Relaxed structures: CrSe2

Biaxial strain was applied to CrSe2 in the (0001) plane. Positive strain is tensile. The atoms and the rest of the lattice relaxed, so that the only stress is the imposed one.

CrSe2 (P-3m1), -0.75% biaxial strain in the (0001) plane, spin-polarized, relaxed in rev-vdW-DF2 (VASP):
{"group": "P-3m1", "cell": {"a": 3.461, "c": 5.673}, "sites": [["Cr", "1a", 0, 0, 0], ["Se", "2d", "1/3", "2/3", 0.2571]]}

CrSe2 (P-3m1), +0.75% biaxial strain in the (0001) plane, spin-polarized, relaxed in rev-vdW-DF2 (VASP):
{"group": "P-3m1", "cell": {"a": 3.513, "c": 5.595}, "sites": [["Cr", "1a", 0, 0, 0], ["Se", "2d", "1/3", "2/3", 0.2561]]}

CrSe2 (P-3m1), +1.5% biaxial strain in the (0001) plane, other dimensions held, spin-polarized, relaxed in rev-vdW-DF2 (VASP):
{"group": "P-3m1", "cell": {"a": 3.54, "c": 5.631}, "sites": [["Cr", "1a", 0, 0, 0], ["Se", "2d", "1/3", "2/3", 0.2532]]}
